Crystal record: Pd6Ag2B (Fm-3m)

The starting structure is a calculated one from the Alexandria database (agm005595355).

Method
The geometry is from r2SCAN (our DFT code, 500 eV cutoff) under symmetry constraints. Single-point runs followed with the hybrid HSE06 (our DFT code). Values from PBEsol (our DFT code) and the machine-learned potential PET-OMat-S follow a separate relaxation.

Computing times, on virtual CPUs of a shared AMD EPYC server
Method | k-points | One run
r2SCAN (our DFT code) | 7×7×7 | 45 s on 1 CPU
r2SCAN (VASP) | 7×7×7 | not given
PBEsol (our DFT code) | 7×7×7 | 21 s on 1 CPU
MGGAC (VASP) | 7×7×7 | not given
r2SCAN+SOC (our DFT code) | 7×7×7 | 35 s on 2 CPUs
HSE06 (our DFT code) | 7×7×7 | 54 s on 8 CPUs
HSE12s (our DFT code) | 7×7×7 | 40 s on 8 CPUs
PET-OMat-S | n/a | under 1 s on 1 CPU
One run is the wall time to compute the 9-atom cell from scratch, at fixed geometry with those k-points, plus any analysis of its bands, orbitals and charges, which differs between methods.

HSE06 tends to make a metal's bands too wide and its moments too large, so a GGA is often nearer to measurement. The density of states is a broadened average over interpolated bands, and can be 20% or more from the value at the Fermi level itself.

Properties
Property | r2SCAN | HSE06 | PBEsol | PET-OMat-S
Formation energy (eV/atom) | −0.196 | n/a | −0.172 | −0.198
Volume per atom (Å³) | 14.74 | n/a | 14.34 | 15.06
Bulk modulus (GPa) | n/a | n/a | 176 | 141
Density of states at E_F (states/eV per atom) | 0.35 | 0.23 | 0.50 | n/a
Highest phonon at Γ (cm⁻¹) | n/a | n/a | 551 | 524

It has no band gap in r2SCAN. It has none in HSE06 or HSE12s either.

Stability
At 0 K, PBEsol finds no imaginary vibration at the zone centre.

Structure
The crystal is cubic (Fm-3m). Its primitive cell in extended XYZ format, in Å:
9
Lattice="2.8623 2.8623 4.0479 2.8623 -2.8623 4.0479 5.7246 0 0" pbc="T T T"
B 0 0 0
Pd 5.725 0 2.065
Pd 5.725 0 6.031
Pd 4.323 -1.402 4.048
Pd 7.127 1.402 4.048
Pd 7.127 -1.402 4.048
Pd 4.323 1.402 4.048
Ag 8.587 0 6.072
Ag 2.862 0 2.024